Relaxed structures: VO2

Films of VO2 with (110) faces were cut to different thicknesses. Each has the bulk's composition, and bare surfaces. The in-plane lattice was held at the bulk's, and all atoms relaxed.

VO2 (P42/mnm), spin-polarized, relaxed in r2SCAN+D3(BJ)-ATM:
{"group": "P4_2/mnm", "cell": {"a": 4.532, "c": 2.826}, "sites": [["O", "4g", 0.1999, 0.8001, 0], ["V", "2b", 0, 0, 0.5]]}

The (110) surface of VO2 (P42/mnm), 6.4 Å film, spin-polarized, relaxed in r2SCAN+D3(BJ)-ATM:
12
Lattice="2.8257 0 0 0 6.4089 0 0 0 18.7868" pbc="T T F"
O 1.413 0 6.41
V 0 0 7.452
O 0 1.996 7.657
O 0 4.414 7.657
V 1.413 3.205 8.113
O 1.413 0 8.936
O 1.413 3.205 9.851
V 1.413 0 10.674
O 0 1.21 11.13
O 0 5.2 11.13
V 0 3.205 11.335
O 1.413 3.205 12.376

The (110) surface of VO2 (P42/mnm), 9.6 Å film, spin-polarized, relaxed in r2SCAN+D3(BJ)-ATM:
18
Lattice="2.8257 0 0 0 6.4089 0 0 0 21.9944" pbc="T T F"
O 1.413 0.001 6.563
V 0 0.001 7.636
O 0 1.99 7.569
O 0 4.42 7.569
V 1.413 3.205 7.931
O 1.413 0.001 9.028
O 1.413 3.205 9.665
V 1.413 0.001 10.997
O 0 1.295 10.997
V 0 3.205 10.997
O 0 5.115 10.997
O 1.413 3.205 12.329
O 1.413 0.001 12.966
V 1.413 3.205 14.063
V 0 0.001 14.358
O 0 1.99 14.425
O 0 4.42 14.425
O 1.413 0.001 15.431

The (110) surface of VO2 (P42/mnm), 12.8 Å film, spin-polarized, relaxed in r2SCAN+D3(BJ)-ATM:
24
Lattice="2.8257 0 0 0 6.4089 0 0 0 25.2019" pbc="T T F"
O 1.413 0.001 6.418
V 0 0.001 7.473
O 0 1.991 7.604
O 0 4.419 7.604
V 1.413 3.205 8.022
O 1.413 0.001 8.921
O 1.413 3.205 9.739
V 1.413 0.001 10.723
O 0 1.283 10.94
O 0 5.128 10.94
V 0 3.205 11.18
O 1.413 3.205 12.372
O 1.413 0.001 12.83
V 0 0.001 14.022
O 0 1.923 14.262
O 0 4.487 14.262
V 1.413 3.205 14.479
O 1.413 0.001 15.463
O 1.413 3.205 16.281
V 1.413 0.001 17.18
O 0 1.215 17.598
O 0 5.196 17.598
V 0 3.205 17.729
O 1.413 3.205 18.783
